Computed properties of C11H20As2O3 (P1)

C11H20As2O3 was built from C11H20N2O3 (P1) by replacing N by As.

How was it computed?
rVV10: plane-wave DFT (our DFT code), gave the structure
HSE06+D3(BJ): hybrid DFT (VASP), at the rVV10 geometry

Computing times, on virtual CPUs of a shared Intel Xeon server
Method | k-points | One run
rVV10 (our DFT code) | 4×3×3 | 2 min on 1 CPU
MS1 (VASP) | 4×3×3 | not given
DD-r2SCANH (VASP) | 2×2×2 | not given
HSE06+D3(BJ) (VASP) | 3×3×3 | not given
One run is the wall time to compute the 36-atom cell from scratch, at fixed geometry with those k-points, plus any analysis of its bands, orbitals and charges, which differs between methods. One run of DD-r2SCANH (VASP) leaves out the run for its permittivity. Semilocal runs correct the energies, forces and stresses of HSE06+D3(BJ) (VASP) for a coarse k-mesh, and a single run's time leaves them out.

An atom moved by 1.6 Å as the cell relaxed, so its bonds may not be those that it was built with. The formation energy's elemental references include diamond-cubic C. The HSE06+D3(BJ) k-mesh is coarse, which can put its gap about 0.05 eV off.

Where are the atoms?
The crystal is triclinic (P1). Its primitive cell in extended XYZ format, in Å:
36
Lattice="5.9003 -0.0257 -0.0333 -2.0345 7.7084 -0.3428 -1.1599 -0.8265 7.8575" pbc="T T T"
H 1.391 5.894 3.9
H -1.599 5.651 3.687
H 0.149 3.465 5.81
H 3.229 0.324 2.492
H 2.252 0.064 3.943
H -1.438 4.518 7.417
H -2.318 5.295 6.088
H -0.215 6.627 5.567
H 1.568 6.762 7.274
H 1.431 5.075 6.762
H 1.876 6.407 0.446
H 1.659 0.083 0.796
H -0.045 -0.053 7.105
H 2.637 1.325 -0.032
H -0.029 1.751 2.553
H 0.031 2.822 1.123
H 4.703 1.543 1.184
H 3.03 3.424 0.698
H 4.227 4.716 0.818
H 2.794 4.743 1.871
C 4.315 3.269 2.455
C -0.806 3.884 5.457
C 4.091 2.703 5.427
C 3.182 0.518 3.574
C 4.405 -0.101 4.221
C -1.32 4.98 6.422
C -0.431 6.228 6.572
C 0.896 5.894 7.263
C 0.837 -0.382 7.669
C -0.637 2.296 1.823
C 3.545 4.088 1.409
As 2.948 2.511 3.747
As -0.488 4.606 3.598
O 3.89 2.016 6.412
O -0.429 0.481 4.456
O 2.241 6.298 4.232

What does the calculation predict?
Property | Method and value
Band gap (eV) | rVV10 gives 2.86, HSE06+D3(BJ) gives 4.19
Formation energy (eV/atom) | rVV10 gives −0.258
Volume per atom (Å³) | rVV10 gives 9.86

In rVV10 the gap is nearly direct; the valence edge is mainly As p and O p; the conduction edge is mainly C p and O p. The hybrid DD-r2SCANH in the program VASP disagrees on the band gap, giving 6.01 eV. r2SCAN+D3(BJ) in our DFT code has no result, as its relaxation didn't settle in 14 steps. The machine-learned potential SevenNet-0+D3(BJ) has no result, as it relaxes the crystal to another structure.